Tetragonal Sn3PtNi12 from first principles

Sn3PtNi12 was derived from Mn3CoNi12 (P4/mmm) by replacing Mn by Sn, then replacing Co by Pt.

Method
Structure relaxed by PBEsol in the program VASP. Also run on that structure: r2SCAN (VASP). Relaxed separately: the machine-learned potential MACE-MPA-0.

Computing times, on virtual CPUs of a shared AMD EPYC server
Method | k-points | One run
PBEsol (VASP) | 9×9×2 | not given
r2SCAN (VASP) | 9×9×2 | not given
MACE-MPA-0 | n/a | under 1 s on 1 CPU
PBEsol+DMFT (w2dynamics) | 10×10×2 | 22 min on 16 CPUs
One run is the wall time to compute the 16-atom cell from scratch, at fixed geometry with those k-points, plus any analysis of its bands, orbitals and charges, which differs between methods. DMFT's k-points and times are for primitive cells, which can have fewer atoms, and one run covers its bands and all the iterations of its loop.

The density of states is a broadened average over interpolated bands, and can be 20% or more from the value at the Fermi level itself. The spins were started parallel, and another order may lie lower.

Structure
data_Sn3PtNi12
_symmetry_space_group_name_H-M 'P4/mmm'
_symmetry_Int_Tables_number 123
_cell_length_a 3.665
_cell_length_b 3.665
_cell_length_c 14.563
_cell_angle_alpha 90
_cell_angle_beta 90
_cell_angle_gamma 90
loop_
_atom_site_label
_atom_site_fract_x
_atom_site_fract_y
_atom_site_fract_z
Sn1 0 0 0
Sn2 0 0 0.2534
Pt1 0 0 0.5
Ni1 0.5 0.5 0
Ni2 0.5 0.5 0.5
Ni3 0.5 0.5 0.2536
Ni4 0 0.5 0.127
Ni5 0 0.5 0.3795

Properties
Property | PBEsol | MACE-MPA-0 | r2SCAN
Formation energy (eV/atom) | −0.171 | −0.142 | n/a
Spin moment per atom (μB) | 0.07 | n/a | 0.24
Volume per atom (Å³) | 12.22 | 12.73 | n/a
Bulk modulus (GPa) | n/a | 177 | n/a
Density of states within 0.4 eV of E_F (states/eV per atom) | 1.16 | n/a | 0.88

It has no band gap in PBEsol, and the states at the Fermi level are mainly Ni d. Dynamical mean-field theory (PBEsol+DMFT in w2dynamics; U = 8.5 eV and J = 0.93 eV on Ni d) describes the paramagnet at 600 K. Such results depend on U and J. The paramagnet is a Fermi liquid. It has a mass enhancement of 1.7 and no large unscreened d moment.

Stability
At 0 K, MACE-MPA-0 finds no imaginary vibration in a supercell of 64 atoms.